Relaxed structures: NbS

Superlattices of NbS and NbSe were built with (10-10) interfaces. Each has n planes of S and then n of Se, and n was varied. Each stands free: its atoms and lattice relaxed, so the two kinds of layer share one in-plane lattice. The two pure crystals are given unstrained, in the same structure.

Nb2SeS (Pmm2), 1 + 1 superlattice, relaxed in PBEsol (VASP):
{"group": "Pmm2", "cell": {"a": 3.325, "b": 3.369, "c": 5.821}, "sites": [["Nb", "1a", 0, 0, 0.9734], ["Nb", "1c", 0.5, 0, 0.526], ["S", "1b", 0, 0.5, 0.6634], ["Se", "1d", 0.5, 0.5, 0.1705]]}

Nb2SeS (Pmm2), 1 + 1 superlattice, relaxed in LDA (GPAW):
{"group": "Pmm2", "cell": {"a": 3.299, "b": 3.339, "c": 5.79}, "sites": [["Nb", "1a", 0, 0, 0.9736], ["Nb", "1c", 0.5, 0, 0.5253], ["S", "1b", 0, 0.5, 0.6638], ["Se", "1d", 0.5, 0.5, 0.1705]]}

Nb2SeS (Pmm2), 1 + 1 superlattice, relaxed in SOGGA (VASP):
{"group": "Pmm2", "cell": {"a": 3.309, "b": 3.359, "c": 5.789}, "sites": [["Nb", "1a", 0, 0, 0.9742], ["Nb", "1c", 0.5, 0, 0.5252], ["S", "1b", 0, 0.5, 0.6634], ["Se", "1d", 0.5, 0.5, 0.1705]]}

Nb2SeS (Pmm2), 2 + 2 superlattice, relaxed in r2SCAN (VASP):
{"group": "Pmm2", "cell": {"a": 3.372, "b": 3.389, "c": 11.705}, "sites": [["Nb", "1a", 0, 0, 0.513], ["Nb", "1a", 0, 0, 0.9865], ["Nb", "1c", 0.5, 0, 0.2505], ["Nb", "1c", 0.5, 0, 0.7499], ["S", "1b", 0, 0.5, 0.8272], ["S", "1d", 0.5, 0.5, 0.588], ["Se", "1b", 0, 0.5, 0.3396], ["Se", "1d", 0.5, 0.5, 0.0787]]}

Nb2SeS (Pmm2), 2 + 2 superlattice, relaxed in PBEsol (VASP):
{"group": "Pmm2", "cell": {"a": 3.334, "b": 3.364, "c": 11.583}, "sites": [["Nb", "1a", 0, 0, 0.5131], ["Nb", "1a", 0, 0, 0.9864], ["Nb", "1c", 0.5, 0, 0.2503], ["Nb", "1c", 0.5, 0, 0.7498], ["S", "1b", 0, 0.5, 0.827], ["S", "1d", 0.5, 0.5, 0.5881], ["Se", "1b", 0, 0.5, 0.3398], ["Se", "1d", 0.5, 0.5, 0.0786]]}

Nb2SeS (Pmm2), 2 + 2 superlattice, relaxed in SOGGA (VASP):
{"group": "Pmm2", "cell": {"a": 3.317, "b": 3.357, "c": 11.524}, "sites": [["Nb", "1a", 0, 0, 0.513], ["Nb", "1a", 0, 0, 0.9865], ["Nb", "1c", 0.5, 0, 0.2503], ["Nb", "1c", 0.5, 0, 0.7499], ["S", "1b", 0, 0.5, 0.827], ["S", "1d", 0.5, 0.5, 0.5881], ["Se", "1b", 0, 0.5, 0.3399], ["Se", "1d", 0.5, 0.5, 0.0787]]}

Nb2SeS (Pmm2), 3 + 3 superlattice, relaxed in r2SCAN (VASP):
{"group": "Pmm2", "cell": {"a": 3.364, "b": 3.395, "c": 17.583}, "sites": [["Nb", "1a", 0, 0, 0.3345], ["Nb", "1a", 0, 0, 0.6674], ["Nb", "1a", 0, 0, 0.9857], ["Nb", "1c", 0.5, 0, 0.1657], ["Nb", "1c", 0.5, 0, 0.514], ["Nb", "1c", 0.5, 0, 0.8321], ["S", "1b", 0, 0.5, 0.5618], ["S", "1b", 0, 0.5, 0.8812], ["S", "1d", 0.5, 0.5, 0.7223], ["Se", "1b", 0, 0.5, 0.2225], ["Se", "1d", 0.5, 0.5, 0.0497], ["Se", "1d", 0.5, 0.5, 0.3965]]}

Nb2SeS (Pmm2), 3 + 3 superlattice, relaxed in PBEsol (VASP):
{"group": "Pmm2", "cell": {"a": 3.328, "b": 3.369, "c": 17.39}, "sites": [["Nb", "1a", 0, 0, 0.335], ["Nb", "1a", 0, 0, 0.6683], ["Nb", "1a", 0, 0, 0.9859], ["Nb", "1c", 0.5, 0, 0.165], ["Nb", "1c", 0.5, 0, 0.5136], ["Nb", "1c", 0.5, 0, 0.8313], ["S", "1b", 0, 0.5, 0.5621], ["S", "1b", 0, 0.5, 0.881], ["S", "1d", 0.5, 0.5, 0.7222], ["Se", "1b", 0, 0.5, 0.2226], ["Se", "1d", 0.5, 0.5, 0.0494], ["Se", "1d", 0.5, 0.5, 0.3968]]}

Nb2SeS (Pmm2), 3 + 3 superlattice, relaxed in SOGGA (VASP):
{"group": "Pmm2", "cell": {"a": 3.311, "b": 3.362, "c": 17.295}, "sites": [["Nb", "1a", 0, 0, 0.3351], ["Nb", "1a", 0, 0, 0.6683], ["Nb", "1a", 0, 0, 0.9861], ["Nb", "1c", 0.5, 0, 0.1649], ["Nb", "1c", 0.5, 0, 0.5135], ["Nb", "1c", 0.5, 0, 0.8313], ["S", "1b", 0, 0.5, 0.5621], ["S", "1b", 0, 0.5, 0.881], ["S", "1d", 0.5, 0.5, 0.7222], ["Se", "1b", 0, 0.5, 0.2227], ["Se", "1d", 0.5, 0.5, 0.0493], ["Se", "1d", 0.5, 0.5, 0.3969]]}

Nb2SeS (Pmm2), 4 + 4 superlattice, relaxed in r2SCAN (VASP):
{"group": "Pmm2", "cell": {"a": 3.363, "b": 3.393, "c": 23.447}, "sites": [["Nb", "1a", 0, 0, 0.2498], ["Nb", "1a", 0, 0, 0.5122], ["Nb", "1a", 0, 0, 0.7498], ["Nb", "1a", 0, 0, 0.9875], ["Nb", "1c", 0.5, 0, 0.1208], ["Nb", "1c", 0.5, 0, 0.3794], ["Nb", "1c", 0.5, 0, 0.6294], ["Nb", "1c", 0.5, 0, 0.8703], ["S", "1b", 0, 0.5, 0.669], ["S", "1b", 0, 0.5, 0.9084], ["S", "1d", 0.5, 0.5, 0.5491], ["S", "1d", 0.5, 0.5, 0.7891], ["Se", "1b", 0, 0.5, 0.1646], ["Se", "1b", 0, 0.5, 0.425], ["Se", "1d", 0.5, 0.5, 0.0345], ["Se", "1d", 0.5, 0.5, 0.2943]]}

Nb2SeS (Pmm2), 4 + 4 superlattice, relaxed in PBEsol (VASP):
{"group": "Pmm2", "cell": {"a": 3.324, "b": 3.368, "c": 23.207}, "sites": [["Nb", "1a", 0, 0, 0.2498], ["Nb", "1a", 0, 0, 0.5123], ["Nb", "1a", 0, 0, 0.7498], ["Nb", "1a", 0, 0, 0.9873], ["Nb", "1c", 0.5, 0, 0.1205], ["Nb", "1c", 0.5, 0, 0.3796], ["Nb", "1c", 0.5, 0, 0.6297], ["Nb", "1c", 0.5, 0, 0.8701], ["S", "1b", 0, 0.5, 0.6691], ["S", "1b", 0, 0.5, 0.9082], ["S", "1d", 0.5, 0.5, 0.5494], ["S", "1d", 0.5, 0.5, 0.789], ["Se", "1b", 0, 0.5, 0.1646], ["Se", "1b", 0, 0.5, 0.4253], ["Se", "1d", 0.5, 0.5, 0.0343], ["Se", "1d", 0.5, 0.5, 0.2945]]}

Nb2SeS (Pmm2), 4 + 4 superlattice, relaxed in SOGGA (VASP):
{"group": "Pmm2", "cell": {"a": 3.306, "b": 3.361, "c": 23.09}, "sites": [["Nb", "1a", 0, 0, 0.2498], ["Nb", "1a", 0, 0, 0.5122], ["Nb", "1a", 0, 0, 0.7499], ["Nb", "1a", 0, 0, 0.9873], ["Nb", "1c", 0.5, 0, 0.1204], ["Nb", "1c", 0.5, 0, 0.3796], ["Nb", "1c", 0.5, 0, 0.6297], ["Nb", "1c", 0.5, 0, 0.8701], ["S", "1b", 0, 0.5, 0.669], ["S", "1b", 0, 0.5, 0.9081], ["S", "1d", 0.5, 0.5, 0.5494], ["S", "1d", 0.5, 0.5, 0.7889], ["Se", "1b", 0, 0.5, 0.1646], ["Se", "1b", 0, 0.5, 0.4253], ["Se", "1d", 0.5, 0.5, 0.0343], ["Se", "1d", 0.5, 0.5, 0.2945]]}

NbSe (P-6m2), relaxed in r2SCAN (VASP):
{"group": "P-6m2", "cell": {"a": 3.44, "c": 3.477}, "sites": [["Nb", "1e", "2/3", "1/3", 0], ["Se", "1b", 0, 0, 0.5]]}

NbSe (P-6m2), relaxed in PBEsol (VASP):
{"group": "P-6m2", "cell": {"a": 3.4, "c": 3.457}, "sites": [["Nb", "1e", "2/3", "1/3", 0], ["Se", "1b", 0, 0, 0.5]]}

NbSe (P-6m2), relaxed in LDA (GPAW):
{"group": "P-6m2", "cell": {"a": 3.377, "c": 3.429}, "sites": [["Nb", "1e", "2/3", "1/3", 0], ["Se", "1b", 0, 0, 0.5]]}

NbSe (P-6m2), relaxed in SOGGA (VASP):
{"group": "P-6m2", "cell": {"a": 3.382, "c": 3.45}, "sites": [["Nb", "1e", "2/3", "1/3", 0], ["Se", "1b", 0, 0, 0.5]]}
